Relaxed structures: SnGe

Films of SnGe with (001) faces were cut to different thicknesses. Hydrogen caps every broken bond. The in-plane lattice was held at the bulk's, and all atoms relaxed.

SnGe (Pmma), relaxed in rVV10 (our DFT code):
{"group": "Pmma", "cell": {"a": 4.396, "b": 4.435, "c": 6.303}, "sites": [["Ge", "2f", 0.25, 0.5, 0.3903], ["Sn", "2e", 0.25, 0, 0.1432]]}

The (001) surface of SnGe (Pmma), 6.3 Å film, hydrogen-capped, relaxed in PBE (GPAW):
8
Lattice="4.3707 0 0 0 4.3934 0 0 0 19.6851" pbc="T T F"
H 0.271 0 6.594
H 1.915 0 6.594
Sn 3.278 0 7.648
Ge 3.278 2.197 9.159
Ge 1.093 2.197 10.526
Sn 1.093 0 12.037
H 2.456 0 13.091
H 4.1 0 13.091

The (001) surface of SnGe (Pmma), 6.3 Å film, hydrogen-capped, relaxed in rVV10 (our DFT code):
8
Lattice="4.397 0 0 0 4.4347 0 0 0 19.6851" pbc="T T F"
H 0.267 0 6.569
H 1.931 0 6.569
Sn 3.298 0 7.633
Ge 3.298 2.217 9.153
Ge 1.099 2.217 10.532
Sn 1.099 0 12.053
H 2.466 0 13.117
H 4.13 0 13.117

The (001) surface of SnGe (Pmma), 6.3 Å film, hydrogen-capped, relaxed in PBE+D3(BJ) (CP2K):
8
Lattice="4.3384 0 0 0 4.3589 0 0 0 19.6851" pbc="T T F"
H 0.277 0 6.593
H 1.892 0 6.593
Sn 3.254 0 7.64
Ge 3.254 2.179 9.161
Ge 1.085 2.179 10.524
Sn 1.085 0 12.045
H 2.446 0 13.092
H 4.062 0 13.092

The (001) surface of SnGe (Pmma), 12.5 Å film, hydrogen-capped, relaxed in PBE (GPAW):
12
Lattice="4.3707 0 0 0 4.3934 0 0 0 25.9431" pbc="T T F"
H 0.276 0 6.599
H 1.909 0 6.599
Sn 3.278 0 7.653
Ge 3.278 2.197 9.177
Ge 1.093 2.197 10.544
Sn 1.093 0 12.084
Sn 3.278 0 13.86
Ge 3.278 2.197 15.399
Ge 1.093 2.197 16.766
Sn 1.093 0 18.29
H 2.461 0 19.344
H 4.095 0 19.344

The (001) surface of SnGe (Pmma), 12.5 Å film, hydrogen-capped, relaxed in rVV10 (our DFT code):
12
Lattice="4.397 0 0 0 4.4347 0 0 0 25.9431" pbc="T T F"
H 0.274 0 6.544
H 1.925 0 6.544
Sn 3.298 0 7.606
Ge 3.298 2.217 9.144
Ge 1.099 2.217 10.519
Sn 1.099 0 12.072
Sn 3.298 0 13.871
Ge 3.298 2.217 15.424
Ge 1.099 2.217 16.799
Sn 1.099 0 18.337
H 2.472 0 19.399
H 4.123 0 19.399

The (001) surface of SnGe (Pmma), 12.5 Å film, hydrogen-capped, relaxed in PBE+D3(BJ) (CP2K):
12
Lattice="4.3384 0 0 0 4.3589 0 0 0 25.9431" pbc="T T F"
H 0.281 0 6.623
H 1.888 0 6.623
Sn 3.254 0 7.67
Ge 3.254 2.179 9.203
Ge 1.085 2.179 10.559
Sn 1.085 0 12.093
Sn 3.254 0 13.85
Ge 3.254 2.179 15.384
Ge 1.085 2.179 16.74
Sn 1.085 0 18.273
H 2.451 0 19.32
H 4.057 0 19.32

The (001) surface of SnGe (Pmma), 18.8 Å film, hydrogen-capped, relaxed in PBE (GPAW):
16
Lattice="4.3707 0 0 0 4.3934 0 0 0 32.2011" pbc="T T F"
H 0.277 0 6.608
H 1.908 0 6.608
Sn 3.278 0 7.66
Ge 3.278 2.197 9.185
Ge 1.093 2.197 10.551
Sn 1.093 0 12.09
Sn 3.278 0 13.87
Ge 3.278 2.197 15.415
Ge 1.093 2.197 16.786
Sn 1.093 0 18.331
Sn 3.278 0 20.111
Ge 3.278 2.197 21.65
Ge 1.093 2.197 23.016
Sn 1.093 0 24.541
H 2.463 0 25.593
H 4.093 0 25.593

The (001) surface of SnGe (Pmma), 18.8 Å film, hydrogen-capped, relaxed in rVV10 (our DFT code):
16
Lattice="4.397 0 0 0 4.4347 0 0 0 32.2011" pbc="T T F"
H 0.274 0 6.529
H 1.925 0 6.529
Sn 3.298 0 7.591
Ge 3.298 2.217 9.127
Ge 1.099 2.217 10.504
Sn 1.099 0 12.055
Sn 3.298 0 13.855
Ge 3.298 2.217 15.41
Ge 1.099 2.217 16.791
Sn 1.099 0 18.347
Sn 3.298 0 20.146
Ge 3.298 2.217 21.697
Ge 1.099 2.217 23.074
Sn 1.099 0 24.61
H 2.472 0 25.672
H 4.123 0 25.672
